Relaxed structures: V2MoFe

In V2MoFe, every V atom was replaced by Cr or Hf. Each began in the structure of V2MoFe, and the atoms and the lattice relaxed within its symmetry.

V2MoFe (Fm-3m), relaxed in LDA (Quantum ESPRESSO):
{"group": "Fm-3m", "cell": {"a": 5.814}, "sites": [["Fe", "4b", 0, 0, 0.5], ["Mo", "4a", 0, 0, 0], ["V", "8c", 0.25, 0.25, 0.25]]}

V2MoFe (Fm-3m), relaxed in r2SCAN-L (VASP):
{"group": "Fm-3m", "cell": {"a": 5.925}, "sites": [["Fe", "4b", 0, 0, 0.5], ["Mo", "4a", 0, 0, 0], ["V", "8c", 0.25, 0.25, 0.25]]}

V2MoFe (Fm-3m), relaxed in HSEsol (our DFT code):
{"group": "Fm-3m", "cell": {"a": 5.833}, "sites": [["Fe", "4b", 0, 0, 0.5], ["Mo", "4a", 0, 0, 0], ["V", "8c", 0.25, 0.25, 0.25]]}

Cr2MoFe (Fm-3m), spin-polarized, not the ground state, relaxed in PBEsol (our DFT code):
{"group": "Fm-3m", "cell": {"a": 5.794}, "sites": [["Cr", "8c", 0.25, 0.25, 0.25], ["Fe", "4b", 0, 0, 0.5], ["Mo", "4a", 0, 0, 0]]}

Cr2MoFe (Fm-3m), spin-polarized, not the ground state, relaxed in r2SCAN-L (VASP):
{"group": "Fm-3m", "cell": {"a": 5.845}, "sites": [["Cr", "8c", 0.25, 0.25, 0.25], ["Fe", "4b", 0, 0, 0.5], ["Mo", "4a", 0, 0, 0]]}

Hf2MoFe (Fm-3m), relaxed in PBEsol (our DFT code):
{"group": "Fm-3m", "cell": {"a": 6.388}, "sites": [["Fe", "4b", 0, 0, 0.5], ["Hf", "8c", 0.25, 0.25, 0.25], ["Mo", "4a", 0, 0, 0]]}

Hf2MoFe (Fm-3m), relaxed in LDA (Quantum ESPRESSO):
{"group": "Fm-3m", "cell": {"a": 6.323}, "sites": [["Fe", "4b", 0, 0, 0.5], ["Hf", "8c", 0.25, 0.25, 0.25], ["Mo", "4a", 0, 0, 0]]}

Hf2MoFe (Fm-3m), relaxed in r2SCAN-L (VASP):
{"group": "Fm-3m", "cell": {"a": 6.454}, "sites": [["Fe", "4b", 0, 0, 0.5], ["Hf", "8c", 0.25, 0.25, 0.25], ["Mo", "4a", 0, 0, 0]]}

Hf2MoFe (Fm-3m), relaxed in HSE06 (our DFT code):
{"group": "Fm-3m", "cell": {"a": 6.45}, "sites": [["Fe", "4b", 0, 0, 0.5], ["Hf", "8c", 0.25, 0.25, 0.25], ["Mo", "4a", 0, 0, 0]]}

Hf2MoFe (Fm-3m), relaxed in HSEsol (our DFT code):
{"group": "Fm-3m", "cell": {"a": 6.387}, "sites": [["Fe", "4b", 0, 0, 0.5], ["Hf", "8c", 0.25, 0.25, 0.25], ["Mo", "4a", 0, 0, 0]]}

Cr2MoFe (Fm-3m), held on the lattice of V2MoFe, spin-polarized, relaxed in r2SCAN (our DFT code) (doubtful):
{"group": "Fm-3m", "cell": {"a": 5.903}, "sites": [["Cr", "8c", 0.25, 0.25, 0.25], ["Fe", "4b", 0, 0, 0.5], ["Mo", "4a", 0, 0, 0]]}

Cr2MoFe (Fm-3m), held on the lattice of V2MoFe, spin-polarized, relaxed in PBEsol (our DFT code):
{"group": "Fm-3m", "cell": {"a": 5.866}, "sites": [["Cr", "8c", 0.25, 0.25, 0.25], ["Fe", "4b", 0, 0, 0.5], ["Mo", "4a", 0, 0, 0]]}

Cr2MoFe (Fm-3m), held on the lattice of V2MoFe, spin-polarized, relaxed in r2SCAN-L (VASP):
{"group": "Fm-3m", "cell": {"a": 5.925}, "sites": [["Cr", "8c", 0.25, 0.25, 0.25], ["Fe", "4b", 0, 0, 0.5], ["Mo", "4a", 0, 0, 0]]}
